Crystal record: In3GaN2As2 (Cm)

The starting structure is that of InAs (F-43m), with 1/4 of the In replaced by Ga and 1/2 of the As replaced by N in one ordered arrangement.

Structure relaxed by r2SCAN in our DFT code. Relaxed separately: PBEsol (our DFT code) and the machine-learned potential PET-OMAD-S+D3(BJ).

Computing times, on virtual CPUs of a shared AMD EPYC server
Method | k-points | One run
r2SCAN (our DFT code) | 7×7×4 | 1.9 min on 1 CPU
r2SCAN (VASP) | 7×7×4 | not given
PBEsol (our DFT code) | 7×7×4 | 77 s on 1 CPU
r2SCAN+D4 (our DFT code) | 7×7×4 | 3 min on 2 CPUs
HISS (our DFT code) | 4×4×3 | 2.5 min on 1 CPU
PET-OMAD-S+D3(BJ) | n/a | under 1 s on 1 CPU
One run is the wall time to compute the 8-atom cell from scratch, at fixed geometry with those k-points, plus any analysis of its bands, orbitals and charges, which differs between methods. Semilocal runs correct the energies, forces and stresses of HISS (our DFT code) for a coarse k-mesh, and a single run's time leaves them out.

The hardness isn't simulated, but is estimated as 0.151 times the shear modulus, by Teter's empirical rule. In tests on known covalent crystals, that was typically within 20% of the measured hardness, and at times 50% off. It leaves out the hardening of real samples by alloying, dopants and other defects.

The crystal is monoclinic (Cm). Its primitive cell in POSCAR format:
In3GaN2As2
1.0
6.1912 -1.925 0.0263
6.1912 1.925 0.0263
-1.0986 0 6.6532
N Ga As In
2 1 2 3
Direct
0.5 0.5 0.4664
0.7449 0.7449 0.2688
0.5824 0.5824 0.2345
0.0131 0.0131 0.0289
0.2491 0.2491 0.7357
0.0397 0.0397 0.6391
0.8003 0.8003 0.9801
0.3205 0.3205 0.3965

Ga has 2 As at 2.45 and 2 N at 1.99 to 2.00 Å.

Property | r2SCAN | PBEsol | PET-OMAD-S+D3(BJ)
Formation energy (eV/atom) | −0.148 | −0.030 | −0.052
Volume per atom (Å³) | 19.84 | 19.66 | 19.21
Bulk modulus (GPa) | n/a | 88 | 92
Vickers hardness estimate (GPa) | n/a | 5.5 | 5.6
Shear modulus (GPa) | n/a | 37 | 37
Debye temperature from elasticity (K) | n/a | 299 | 299
Highest TO phonon at Γ (cm⁻¹) | n/a | 531 | 548

It has no band gap in r2SCAN. It has none in HISS either.

At 0 K, PBEsol finds no imaginary vibration at the zone centre.